Relaxed structures: Zn2BiVO6

In Zn2BiVO6, one Bi atom in 4 was replaced by Ti, Ge or Cd. All runs used one cell of 40 atoms, in which the atoms and the lattice relaxed.

Zn2BiVO6 (P-1), relaxed in HSE06:
{"group": "P-1", "cell": {"a": 5.782, "b": 6.865, "c": 6.95, "alpha": 80.45, "beta": 79.37, "gamma": 80.43}, "sites": [["Bi", "2i", 0.2106, 0.2922, 0.2185], ["O", "2i", 0.0032, 0.314, 0.8923], ["O", "2i", 0.1346, 0.6618, 0.6233], ["O", "2i", 0.1463, 0.9834, 0.2725], ["O", "2i", 0.3368, 0.9002, 0.8838], ["O", "2i", 0.3532, 0.1901, 0.4939], ["O", "2i", 0.4458, 0.6248, 0.1945], ["V", "2i", 0.232, 0.8027, 0.113], ["Zn", "2i", 0.2755, 0.3857, 0.6763], ["Zn", "2i", 0.2838, 0.9041, 0.5899]]}

Zn2BiVO6 (P-1), relaxed in PBEsol:
{"group": "P-1", "cell": {"a": 5.691, "b": 6.834, "c": 6.885, "alpha": 80.34, "beta": 79.13, "gamma": 80.69}, "sites": [["Bi", "2i", 0.2195, 0.2984, 0.2113], ["O", "2i", 0.0113, 0.3144, 0.8964], ["O", "2i", 0.133, 0.661, 0.6194], ["O", "2i", 0.1387, 0.9846, 0.2781], ["O", "2i", 0.3406, 0.9041, 0.8817], ["O", "2i", 0.3597, 0.1903, 0.4943], ["O", "2i", 0.4445, 0.6184, 0.1935], ["V", "2i", 0.2278, 0.8043, 0.1146], ["Zn", "2i", 0.2741, 0.909, 0.5882], ["Zn", "2i", 0.2798, 0.3892, 0.6701]]}

Zn2BiVO6 (P-1), relaxed in r2SCAN:
{"group": "P-1", "cell": {"a": 5.725, "b": 6.865, "c": 6.896, "alpha": 80.32, "beta": 79.1, "gamma": 80.53}, "sites": [["Bi", "2i", 0.2159, 0.2962, 0.2147], ["O", "2i", 0.0092, 0.3134, 0.8937], ["O", "2i", 0.1347, 0.6607, 0.6205], ["O", "2i", 0.1393, 0.9848, 0.279], ["O", "2i", 0.3372, 0.9051, 0.8826], ["O", "2i", 0.3583, 0.1903, 0.4939], ["O", "2i", 0.4447, 0.6217, 0.1948], ["V", "2i", 0.2282, 0.8048, 0.1153], ["Zn", "2i", 0.276, 0.9082, 0.5887], ["Zn", "2i", 0.2793, 0.388, 0.6714]]}

Zn2BiVO6 (P-1), relaxed in r2SCAN+rVV10:
{"group": "P-1", "cell": {"a": 5.681, "b": 6.844, "c": 6.851, "alpha": 80.11, "beta": 79.01, "gamma": 80.66}, "sites": [["Bi", "2i", 0.2193, 0.2989, 0.2115], ["O", "2i", 0.0107, 0.3122, 0.8956], ["O", "2i", 0.1326, 0.6601, 0.6192], ["O", "2i", 0.1365, 0.9858, 0.2812], ["O", "2i", 0.3384, 0.9094, 0.8822], ["O", "2i", 0.3612, 0.1911, 0.4926], ["O", "2i", 0.444, 0.621, 0.1946], ["V", "2i", 0.2272, 0.8068, 0.1159], ["Zn", "2i", 0.2724, 0.91, 0.5877], ["Zn", "2i", 0.28, 0.3888, 0.6689]]}

Zn2BiVO6 (P-1), relaxed in HISS:
{"group": "P-1", "cell": {"a": 5.753, "b": 6.834, "c": 6.9, "alpha": 80.3, "beta": 79.3, "gamma": 80.4}, "sites": [["Bi", "2i", 0.2101, 0.2925, 0.2184], ["O", "2i", 0.0029, 0.313, 0.8915], ["O", "2i", 0.1347, 0.6618, 0.6237], ["O", "2i", 0.146, 0.9845, 0.2724], ["O", "2i", 0.336, 0.901, 0.8836], ["O", "2i", 0.3525, 0.1904, 0.4933], ["O", "2i", 0.4454, 0.6265, 0.1954], ["V", "2i", 0.2318, 0.8036, 0.1134], ["Zn", "2i", 0.2758, 0.3857, 0.6758], ["Zn", "2i", 0.2842, 0.9039, 0.5897]]}

Ti substituting for Bi in Zn2BiVO6 (P-1), 1 in 4, spin-polarized, relaxed in HSE06:
40
Lattice="4.3237 -0.9066 -6.7984 4.5733 -6.7551 0.0248 -6.648 -6.6964 0.0257" pbc="T T T"
O 0.966 -6.276 -6.192
O 2.756 -9.246 -6.117
V 4.378 -8.948 -5.955
O 7.386 -6.883 -5.984
O 4.048 -2.906 -5.96
V -1.102 -8.818 -5.916
O 0.005 -9.981 -5.359
O 0.626 -3.631 -5.367
Bi 5.121 -5.517 -5.337
Ti -0.285 -5.58 -4.966
O 4.513 -7.595 -4.867
O -1.117 -7.385 -4.88
Zn 2.582 -3.342 -4.611
O 2.664 -11.682 -4.503
Zn 1.779 -9.964 -4.493
O 3.355 -5.075 -4.271
Zn -3.129 -6.624 -4.021
Zn 2.507 -6.658 -3.678
O -0.44 -12.629 -3.439
O 0.55 -5.868 -3.365
O 2.682 -1.828 -3.42
O 1.758 -8.423 -3.273
Zn 5.495 -7.744 -2.761
Zn -0.121 -7.74 -2.701
O -1.168 -9.351 -2.608
O -0.113 -2.673 -2.523
Zn -0.454 -11.096 -2.24
O -2.232 -6.84 -2.029
Zn 0.504 -4.412 -2.018
O 3.567 -6.861 -1.856
O 1.461 -10.892 -1.828
Bi -2.904 -8.88 -1.533
Bi 2.757 -8.995 -1.381
O 2.324 -4.418 -1.293
V -2.394 -5.434 -0.872
O -1.675 -11.403 -0.67
O 0.613 -7.64 -0.672
O -5.028 -7.549 -0.695
V 3.505 -5.513 -0.729
O -0.76 -4.86 -0.572

Ti substituting for Bi in Zn2BiVO6 (P-1), 1 in 4, spin-polarized, relaxed in PBEsol:
40
Lattice="4.28 -0.8966 -6.7093 4.5239 -6.7409 0.0309 -6.5818 -6.6861 0.0335" pbc="T T T"
O 2.687 -9.275 -6.06
O 1.092 -6.384 -6.056
V 4.325 -8.928 -5.869
O 7.266 -6.888 -5.883
O 3.938 -2.897 -5.933
V -1.12 -8.795 -5.829
O -0.029 -10.016 -5.287
Bi 5.105 -5.47 -5.286
O 0.625 -3.678 -5.314
Ti -0.286 -5.518 -4.925
O 4.399 -7.544 -4.762
O -1.132 -7.372 -4.796
Zn 2.531 -3.329 -4.531
O 2.585 -11.671 -4.373
Zn 1.741 -9.956 -4.424
O 3.329 -5.031 -4.177
Zn -3.074 -6.625 -3.96
Zn 2.494 -6.683 -3.754
O -0.414 -12.585 -3.365
O 2.654 -1.788 -3.397
O 1.725 -8.407 -3.259
O 0.56 -5.875 -3.312
Zn 5.427 -7.701 -2.756
O -1.169 -9.323 -2.56
Zn -0.118 -7.711 -2.648
O -0.084 -2.657 -2.516
Zn -0.507 -11.065 -2.198
Zn 0.538 -4.386 -2.067
O -2.21 -6.815 -1.942
O 3.561 -6.846 -1.847
O 1.395 -10.89 -1.717
Bi -2.921 -8.887 -1.434
Bi 2.742 -8.921 -1.322
O 2.313 -4.37 -1.256
V -2.351 -5.405 -0.852
O 0.652 -7.588 -0.681
O -4.961 -7.52 -0.704
V 3.493 -5.504 -0.704
O -1.595 -11.381 -0.551
O -0.762 -4.789 -0.593

Ti substituting for Bi in Zn2BiVO6 (P-1), 1 in 4, spin-polarized, relaxed in r2SCAN:
40
Lattice="4.3031 -0.9267 -6.7361 4.5401 -6.7674 -0.0009 -6.5944 -6.7049 0.0208" pbc="T T T"
O 2.711 -9.27 -6.071
O 1.041 -6.35 -6.114
V 4.345 -8.957 -5.916
V -1.086 -8.838 -5.865
O 7.32 -6.957 -5.941
O 4.001 -2.937 -5.928
O 0.017 -10.036 -5.324
Bi 5.111 -5.507 -5.323
O 0.633 -3.661 -5.337
Ti -0.277 -5.573 -4.965
O 4.46 -7.598 -4.814
O -1.112 -7.415 -4.813
Zn 2.559 -3.359 -4.556
O 2.617 -11.718 -4.476
Zn 1.768 -10.005 -4.428
O 3.338 -5.081 -4.232
Zn -3.088 -6.65 -3.984
Zn 2.49 -6.697 -3.734
O -0.407 -12.657 -3.416
O 0.561 -5.871 -3.356
O 2.648 -1.834 -3.401
O 1.723 -8.431 -3.279
Zn 5.442 -7.749 -2.772
Zn -0.154 -7.741 -2.709
O -1.16 -9.394 -2.602
O -0.112 -2.681 -2.514
Zn -0.458 -11.13 -2.236
Zn 0.527 -4.414 -2.051
O -2.171 -6.871 -2.031
O 3.571 -6.88 -1.882
O 1.457 -10.925 -1.843
Bi -2.897 -8.919 -1.497
Bi 2.728 -8.997 -1.368
O 2.337 -4.415 -1.306
V -2.347 -5.458 -0.883
O 0.601 -7.613 -0.709
O -4.973 -7.534 -0.717
V 3.513 -5.541 -0.737
O -1.585 -11.445 -0.609
O -0.718 -4.869 -0.582

Ti substituting for Bi in Zn2BiVO6 (P-1), 1 in 4, spin-polarized, relaxed in r2SCAN+rVV10:
40
Lattice="4.2954 -0.9528 -6.686 4.5174 -6.7615 -0.0372 -6.542 -6.6858 0.0182" pbc="T T T"
O 2.705 -9.256 -6.046
O 1.097 -6.391 -6.049
V 4.34 -8.949 -5.901
O 7.28 -7.008 -5.928
O 3.996 -2.959 -5.906
V -1.044 -8.834 -5.831
O 0.049 -10.045 -5.302
Bi 5.109 -5.499 -5.323
O 0.644 -3.681 -5.32
Ti -0.272 -5.562 -4.973
O 4.449 -7.593 -4.801
O -1.087 -7.418 -4.777
O 2.61 -11.72 -4.477
Zn 2.561 -3.373 -4.524
Zn 1.785 -10.008 -4.385
O 3.349 -5.083 -4.214
Zn -3.053 -6.655 -3.946
Zn 2.473 -6.701 -3.777
O -0.37 -12.645 -3.416
O 0.57 -5.855 -3.366
O 2.628 -1.85 -3.381
O 1.71 -8.417 -3.282
Zn 5.407 -7.747 -2.794
Zn -0.162 -7.729 -2.724
O -1.151 -9.403 -2.606
O -0.125 -2.684 -2.511
Zn -0.44 -11.128 -2.236
Zn 0.537 -4.409 -2.069
O -2.123 -6.876 -2.032
O 1.477 -10.918 -1.869
O 3.574 -6.877 -1.898
Bi -2.872 -8.924 -1.479
Bi 2.709 -8.992 -1.375
O 2.355 -4.413 -1.328
V -2.311 -5.474 -0.88
V 3.519 -5.551 -0.751
O 0.602 -7.574 -0.741
O -4.908 -7.498 -0.728
O -1.513 -11.446 -0.569
O -0.689 -4.86 -0.587

Ti substituting for Bi in Zn2BiVO6 (P-1), 1 in 4, spin-polarized, relaxed in HISS:
40
Lattice="4.3148 -0.9208 -6.7504 4.5514 -6.7257 -0.0013 -6.6131 -6.6651 0.0209" pbc="T T T"
O 0.976 -6.274 -6.157
O 2.755 -9.194 -6.082
O 7.373 -6.885 -5.962
V 4.37 -8.913 -5.94
V -1.08 -8.783 -5.879
O 4.05 -2.906 -5.908
O 0.025 -9.935 -5.331
Bi 5.104 -5.499 -5.319
O 0.627 -3.634 -5.337
Ti -0.282 -5.546 -4.952
O 4.523 -7.571 -4.86
O -1.093 -7.361 -4.84
Zn 2.579 -3.342 -4.583
O 2.653 -11.639 -4.504
Zn 1.783 -9.928 -4.469
O 3.347 -5.071 -4.268
Zn -3.111 -6.599 -3.989
Zn 2.486 -6.628 -3.665
O -0.433 -12.578 -3.439
O 0.551 -5.838 -3.36
O 2.665 -1.843 -3.393
O 1.757 -8.389 -3.266
Zn 5.469 -7.721 -2.77
Zn -0.124 -7.716 -2.727
O -1.162 -9.321 -2.598
O -0.117 -2.67 -2.5
Zn -0.44 -11.054 -2.246
O -2.227 -6.821 -2.034
Zn 0.512 -4.401 -2.015
O 1.466 -10.848 -1.854
O 3.557 -6.838 -1.863
Bi -2.886 -8.85 -1.533
Bi 2.743 -8.968 -1.395
O 2.33 -4.418 -1.309
V -2.379 -5.425 -0.873
O -1.645 -11.369 -0.675
O 0.595 -7.601 -0.699
O -5.009 -7.505 -0.698
V 3.504 -5.503 -0.74
O -0.752 -4.845 -0.585

Ge substituting for Bi in Zn2BiVO6 (P-1), 1 in 4, spin-polarized, relaxed in HSE06:
40
Lattice="4.4793 -0.8936 -6.769 4.648 -6.731 -0.0233 -6.9109 -6.777 0.0362" pbc="T T T"
O 3.084 -9.593 -6.113
V -1.131 -8.877 -5.966
V 4.62 -8.887 -6.047
O 1.583 -6.837 -6.007
O 7.459 -6.828 -5.976
O 4.294 -2.908 -6.001
O 1.111 -3.259 -5.483
O 0.03 -9.979 -5.434
Bi 5.181 -5.471 -5.292
O 4.54 -7.511 -4.951
O -1.223 -7.468 -4.87
Ge -0.729 -5.714 -4.85
Zn 1.839 -9.961 -4.624
Zn 2.848 -3.23 -4.581
O 2.393 -11.798 -4.219
O 3.417 -5.046 -4.237
Zn 2.331 -6.653 -4.105
Zn -3.469 -6.667 -3.947
O -0.662 -12.672 -3.392
O 1.77 -8.46 -3.368
O 0.398 -5.921 -3.437
O 2.852 -1.739 -3.35
Zn 5.618 -7.751 -2.818
Zn -0.093 -7.857 -2.734
O -1.251 -9.398 -2.565
O -0.116 -2.634 -2.563
Zn 0.472 -4.421 -2.162
Zn -0.65 -11.195 -2.111
O -2.354 -6.874 -1.857
O 3.516 -6.868 -1.837
Bi -2.968 -8.932 -1.454
Bi 2.817 -8.887 -1.481
O 1.179 -11.066 -1.43
O 2.228 -4.387 -1.327
O -5.237 -7.567 -0.754
O 0.589 -7.53 -0.83
V -2.418 -5.499 -0.769
V 3.396 -5.491 -0.77
O -2.049 -11.445 -0.713
O -0.888 -4.755 -0.697

Ge substituting for Bi in Zn2BiVO6 (P-1), 1 in 4, spin-polarized, relaxed in PBEsol:
40
Lattice="4.3521 -0.8924 -6.6745 4.5559 -6.7198 0.0035 -6.7505 -6.7495 0.0095" pbc="T T T"
O 2.89 -9.495 -6.066
V -1.144 -8.856 -5.875
V 4.459 -8.851 -5.937
O 7.27 -6.866 -5.874
O 1.377 -6.708 -5.881
O 4.11 -2.925 -5.935
O 0.001 -10.021 -5.366
O 0.983 -3.336 -5.409
Bi 5.11 -5.421 -5.255
Ge -0.589 -5.686 -4.897
O 4.383 -7.477 -4.824
O -1.229 -7.447 -4.78
Zn 1.784 -9.98 -4.5
Zn 2.706 -3.249 -4.483
O 2.41 -11.768 -4.176
O 3.348 -5.016 -4.134
Zn 2.346 -6.673 -4.003
Zn -3.311 -6.672 -3.924
O -0.584 -12.625 -3.357
O 0.439 -5.918 -3.372
O 1.704 -8.452 -3.321
O 2.737 -1.731 -3.32
Zn 5.446 -7.694 -2.766
Zn -0.145 -7.787 -2.702
O -1.241 -9.366 -2.571
O -0.121 -2.648 -2.551
Zn 0.475 -4.409 -2.166
Zn -0.616 -11.131 -2.149
O 3.503 -6.865 -1.859
O -2.301 -6.855 -1.835
O 1.205 -10.971 -1.461
Bi -2.972 -8.946 -1.406
Bi 2.721 -8.895 -1.393
O 2.209 -4.346 -1.284
O -5.092 -7.532 -0.766
O 0.609 -7.486 -0.812
V -2.378 -5.468 -0.762
V 3.375 -5.5 -0.756
O -1.903 -11.41 -0.66
O -0.827 -4.754 -0.642

Ge substituting for Bi in Zn2BiVO6 (P-1), 1 in 4, spin-polarized, relaxed in r2SCAN:
40
Lattice="4.4154 -0.9054 -6.6938 4.6 -6.7378 -0.0217 -6.8236 -6.7728 0.0158" pbc="T T T"
O 2.992 -9.579 -6.067
V 4.542 -8.885 -5.971
V -1.134 -8.871 -5.903
O 1.528 -6.856 -5.931
O 7.364 -6.894 -5.908
O 4.198 -2.919 -5.942
O 0.021 -10.014 -5.387
O 1.063 -3.303 -5.424
Bi 5.147 -5.454 -5.263
O 4.46 -7.507 -4.856
Ge -0.683 -5.701 -4.852
O -1.23 -7.46 -4.797
Zn 1.805 -9.984 -4.543
Zn 2.781 -3.252 -4.503
O 2.388 -11.8 -4.191
O 3.38 -5.044 -4.176
Zn 2.35 -6.688 -4.041
Zn -3.386 -6.694 -3.914
O -0.611 -12.67 -3.373
O 0.423 -5.92 -3.413
O 1.72 -8.473 -3.335
O 2.779 -1.746 -3.318
Zn 5.51 -7.733 -2.8
Zn -0.138 -7.827 -2.721
O -1.245 -9.412 -2.574
O -0.126 -2.652 -2.556
Zn 0.485 -4.418 -2.176
Zn -0.62 -11.186 -2.133
O -2.301 -6.89 -1.88
O 3.511 -6.888 -1.876
O 1.198 -11.046 -1.45
Bi -2.966 -8.962 -1.429
Bi 2.76 -8.918 -1.436
O 2.227 -4.374 -1.319
O -5.164 -7.538 -0.777
O 0.593 -7.5 -0.835
V -2.377 -5.513 -0.778
V 3.389 -5.519 -0.776
O -1.959 -11.462 -0.69
O -0.836 -4.771 -0.68

Ge substituting for Bi in Zn2BiVO6 (P-1), 1 in 4, spin-polarized, relaxed in r2SCAN+rVV10:
40
Lattice="4.3725 -0.9206 -6.6391 4.5698 -6.7255 -0.0287 -6.7551 -6.744 -0.0019" pbc="T T T"
O 2.952 -9.545 -6.045
V 4.503 -8.867 -5.927
V -1.12 -8.844 -5.868
O 1.492 -6.86 -5.887
O 7.291 -6.927 -5.867
O 4.147 -2.923 -5.909
O 0.023 -10.005 -5.36
O 1.028 -3.331 -5.382
Bi 5.127 -5.438 -5.243
Ge -0.644 -5.676 -4.861
O 4.419 -7.494 -4.811
O -1.223 -7.434 -4.766
Zn 1.797 -9.97 -4.499
Zn 2.746 -3.261 -4.459
O 2.402 -11.77 -4.183
O 3.371 -5.035 -4.135
Zn 2.356 -6.687 -4.003
Zn -3.324 -6.685 -3.895
O -0.571 -12.633 -3.376
O 0.443 -5.903 -3.408
O 1.697 -8.46 -3.311
O 2.739 -1.753 -3.292
Zn 5.453 -7.714 -2.795
Zn -0.156 -7.79 -2.715
O -1.241 -9.393 -2.586
O -0.14 -2.657 -2.551
Zn 0.488 -4.409 -2.182
Zn -0.602 -11.152 -2.149
O -2.257 -6.879 -1.89
O 3.504 -6.882 -1.886
O 1.213 -11.012 -1.466
Bi -2.953 -8.953 -1.421
Bi 2.729 -8.913 -1.416
O 2.226 -4.363 -1.317
O -5.097 -7.49 -0.793
O 0.609 -7.459 -0.839
V -2.349 -5.507 -0.784
V 3.378 -5.524 -0.778
O -1.902 -11.438 -0.674
O -0.812 -4.766 -0.667

Ge substituting for Bi in Zn2BiVO6 (P-1), 1 in 4, spin-polarized, relaxed in HISS:
40
Lattice="4.462 -0.9031 -6.7188 4.6267 -6.6986 -0.039 -6.8809 -6.7454 0.0243" pbc="T T T"
O 3.081 -9.559 -6.072
V 4.604 -8.854 -6.013
O 1.592 -6.836 -5.974
O 4.281 -2.893 -5.956
V -1.125 -8.836 -5.939
O 7.431 -6.816 -5.946
O 0.029 -9.927 -5.405
O 1.113 -3.244 -5.437
Bi 5.155 -5.454 -5.268
O 4.53 -7.48 -4.928
O -1.214 -7.429 -4.856
Ge -0.738 -5.689 -4.826
Zn 1.826 -9.919 -4.601
Zn 2.843 -3.22 -4.547
O 2.375 -11.75 -4.218
O 3.403 -5.032 -4.224
Zn 2.316 -6.624 -4.079
Zn -3.459 -6.638 -3.923
O -0.664 -12.615 -3.397
O 1.765 -8.427 -3.352
O 0.389 -5.893 -3.432
O 2.845 -1.738 -3.324
Zn 5.594 -7.723 -2.822
Zn -0.09 -7.824 -2.73
O -1.245 -9.355 -2.557
O -0.114 -2.626 -2.54
Zn 0.472 -4.408 -2.16
Zn -0.648 -11.148 -2.123
O -2.344 -6.852 -1.857
O 3.498 -6.847 -1.838
Bi -2.952 -8.895 -1.458
Bi 2.809 -8.852 -1.484
O 1.168 -11.033 -1.44
O 2.223 -4.381 -1.338
O -5.218 -7.526 -0.767
O 0.58 -7.49 -0.838
V -2.407 -5.485 -0.775
V 3.382 -5.475 -0.78
O -2.042 -11.407 -0.735
O -0.889 -4.741 -0.71

Cd substituting for Bi in Zn2BiVO6 (P-1), 1 in 4, spin-polarized, relaxed in HSE06:
40
Lattice="4.4311 -0.8725 -6.7883 4.6187 -6.7849 0.0195 -6.7834 -6.7727 0.0904" pbc="T T T"
O 2.953 -9.537 -6.052
O 4.095 -2.922 -6.054
V 4.546 -8.967 -5.959
O 7.457 -6.833 -5.966
O 1.523 -6.706 -6.017
V -1.19 -8.895 -5.875
O 0.944 -3.478 -5.468
O -0.067 -10.057 -5.309
Cd -0.38 -5.513 -5.334
Bi 5.206 -5.544 -5.255
O 4.596 -7.613 -4.868
O -1.319 -7.563 -4.79
Zn 2.743 -3.312 -4.599
Zn 1.707 -9.851 -4.55
O 2.238 -11.731 -4.261
O 3.453 -5.068 -4.199
Zn -3.24 -6.819 -3.948
Zn 2.295 -6.587 -3.932
O 2.791 -1.809 -3.363
O -0.53 -12.73 -3.312
O 1.784 -8.428 -3.29
O 0.514 -5.929 -3.321
Zn -0.155 -7.716 -2.768
Zn 5.595 -7.778 -2.72
O -0.075 -2.654 -2.501
O -1.163 -9.382 -2.447
Zn -0.55 -11.184 -2.139
Zn 0.566 -4.439 -2.142
O -2.294 -6.866 -1.862
O 3.594 -6.877 -1.769
O 1.307 -11.076 -1.459
Bi -2.919 -8.943 -1.392
Bi 2.824 -8.913 -1.417
O 2.391 -4.393 -1.29
V -2.34 -5.486 -0.77
O 0.586 -7.616 -0.681
V 3.529 -5.506 -0.701
O -0.806 -4.812 -0.657
O -5.144 -7.578 -0.631
O -1.736 -11.491 -0.5

Cd substituting for Bi in Zn2BiVO6 (P-1), 1 in 4, spin-polarized, relaxed in PBEsol:
40
Lattice="4.3056 -0.8594 -6.7129 4.5241 -6.7451 0.0509 -6.6447 -6.7336 0.0625" pbc="T T T"
O 2.796 -9.461 -6.003
O 3.946 -2.918 -6.007
V 4.385 -8.877 -5.875
O 7.235 -6.844 -5.89
O 1.448 -6.665 -5.895
V -1.19 -8.843 -5.829
O 0.889 -3.432 -5.412
O -0.078 -10.061 -5.295
Cd -0.433 -5.439 -5.265
Bi 5.101 -5.441 -5.259
O 4.368 -7.505 -4.766
O -1.304 -7.543 -4.709
Zn 2.643 -3.248 -4.503
Zn 1.664 -9.98 -4.414
O 2.279 -11.718 -4.104
O 3.358 -4.988 -4.116
Zn -3.146 -6.676 -3.926
Zn 2.321 -6.628 -3.928
O -0.494 -12.621 -3.298
O 1.701 -8.43 -3.284
O 0.538 -5.925 -3.283
O 2.705 -1.71 -3.349
Zn -0.192 -7.674 -2.744
Zn 5.417 -7.681 -2.691
O -1.167 -9.334 -2.452
O -0.075 -2.649 -2.525
Zn 0.547 -4.413 -2.163
Zn -0.537 -11.1 -2.136
O 3.532 -6.851 -1.82
O -2.219 -6.834 -1.81
O 1.253 -10.955 -1.357
Bi 2.703 -8.898 -1.362
Bi -2.93 -8.902 -1.341
O 2.31 -4.337 -1.253
O -5.013 -7.511 -0.676
O 0.593 -7.543 -0.69
V 3.454 -5.498 -0.702
V -2.289 -5.447 -0.738
O -0.741 -4.749 -0.618
O -1.677 -11.432 -0.5

Cd substituting for Bi in Zn2BiVO6 (P-1), 1 in 4, spin-polarized, relaxed in r2SCAN:
40
Lattice="4.3656 -0.8791 -6.7277 4.5589 -6.7702 0.0163 -6.7109 -6.7685 0.0643" pbc="T T T"
O 2.874 -9.539 -6.007
O 4.028 -2.937 -5.999
V 4.461 -8.935 -5.908
O 7.343 -6.875 -5.916
O 1.498 -6.75 -5.932
V -1.18 -8.888 -5.839
O 0.935 -3.471 -5.434
O -0.054 -10.086 -5.296
Cd -0.407 -5.485 -5.347
Bi 5.139 -5.5 -5.26
O 4.474 -7.572 -4.798
O -1.31 -7.564 -4.739
Zn 1.687 -9.943 -4.458
Zn 2.693 -3.293 -4.524
O 2.244 -11.751 -4.192
O 3.395 -5.045 -4.147
Zn -3.191 -6.774 -3.927
Zn 2.293 -6.626 -3.931
O -0.505 -12.698 -3.327
O 1.719 -8.444 -3.29
O 0.502 -5.925 -3.324
O 2.735 -1.771 -3.344
Zn -0.198 -7.695 -2.769
Zn 5.479 -7.737 -2.728
O -1.171 -9.376 -2.464
O -0.086 -2.661 -2.513
Zn -0.556 -11.161 -2.176
Zn 0.55 -4.433 -2.172
O -2.253 -6.869 -1.862
O 3.553 -6.879 -1.822
O 1.246 -11.038 -1.404
Bi -2.93 -8.948 -1.372
Bi 2.748 -8.924 -1.393
O 2.337 -4.379 -1.286
V -2.316 -5.493 -0.76
O 0.568 -7.559 -0.708
O -5.082 -7.543 -0.672
V 3.486 -5.518 -0.72
O -0.776 -4.788 -0.652
O -1.706 -11.482 -0.53

Cd substituting for Bi in Zn2BiVO6 (P-1), 1 in 4, spin-polarized, relaxed in r2SCAN+rVV10:
40
Lattice="4.3136 -0.8895 -6.6761 4.519 -6.7459 0.0119 -6.6487 -6.7418 0.0385" pbc="T T T"
O 2.836 -9.519 -5.989
O 3.986 -2.943 -5.969
V 4.409 -8.894 -5.876
O 7.246 -6.904 -5.88
O 1.48 -6.777 -5.878
V -1.168 -8.855 -5.824
O 0.926 -3.453 -5.403
O -0.047 -10.065 -5.297
Cd -0.42 -5.455 -5.339
Bi 5.096 -5.464 -5.262
O 4.388 -7.529 -4.764
O -1.304 -7.544 -4.718
Zn 2.666 -3.277 -4.477
Zn 1.679 -9.957 -4.416
O 2.259 -11.732 -4.133
O 3.374 -5.019 -4.106
Zn -3.151 -6.731 -3.914
Zn 2.308 -6.636 -3.917
O -0.481 -12.645 -3.351
O 1.687 -8.433 -3.278
O 0.507 -5.91 -3.331
O 2.702 -1.75 -3.32
Zn -0.209 -7.67 -2.772
Zn 5.41 -7.701 -2.725
O -1.176 -9.351 -2.482
O -0.097 -2.656 -2.521
Zn -0.56 -11.123 -2.199
Zn 0.531 -4.421 -2.189
O -2.22 -6.857 -1.854
O 3.52 -6.868 -1.844
O 1.201 -11 -1.357
Bi -2.921 -8.93 -1.366
Bi 2.704 -8.914 -1.38
O 2.295 -4.368 -1.274
V -2.302 -5.488 -0.755
O -5.022 -7.484 -0.706
O 0.574 -7.502 -0.725
V 3.443 -5.518 -0.728
O -0.771 -4.759 -0.648
O -1.697 -11.443 -0.547

Cd substituting for Bi in Zn2BiVO6 (P-1), 1 in 4, spin-polarized, relaxed in HISS:
40
Lattice="4.4116 -0.8804 -6.7366 4.598 -6.748 0.0064 -6.7596 -6.7402 0.0738" pbc="T T T"
O 2.954 -9.505 -6.016
O 1.516 -6.7 -5.973
O 4.09 -2.916 -6
V 4.532 -8.927 -5.929
O 7.426 -6.819 -5.932
V -1.186 -8.849 -5.848
O 0.946 -3.469 -5.432
O -0.061 -9.997 -5.289
Cd -0.383 -5.486 -5.316
Bi 5.179 -5.52 -5.231
O 4.582 -7.578 -4.849
O -1.321 -7.524 -4.774
Zn 2.732 -3.304 -4.565
Zn 1.696 -9.796 -4.536
O 2.224 -11.675 -4.243
O 3.438 -5.055 -4.182
Zn -3.231 -6.794 -3.934
Zn 2.277 -6.558 -3.914
O -0.539 -12.665 -3.321
O 1.78 -8.392 -3.274
O 0.506 -5.905 -3.312
O 2.783 -1.812 -3.337
Zn -0.155 -7.68 -2.763
Zn 5.573 -7.742 -2.719
O -0.073 -2.644 -2.484
O -1.164 -9.334 -2.446
Zn -0.559 -11.131 -2.153
Zn 0.558 -4.424 -2.142
O -2.296 -6.841 -1.86
O 3.576 -6.852 -1.767
O 1.275 -11.035 -1.454
Bi -2.909 -8.904 -1.399
Bi 2.816 -8.874 -1.422
O 2.372 -4.39 -1.295
V -2.343 -5.47 -0.772
O 0.579 -7.568 -0.694
V 3.509 -5.486 -0.709
O -0.822 -4.791 -0.673
O -5.134 -7.527 -0.649
O -1.745 -11.432 -0.524
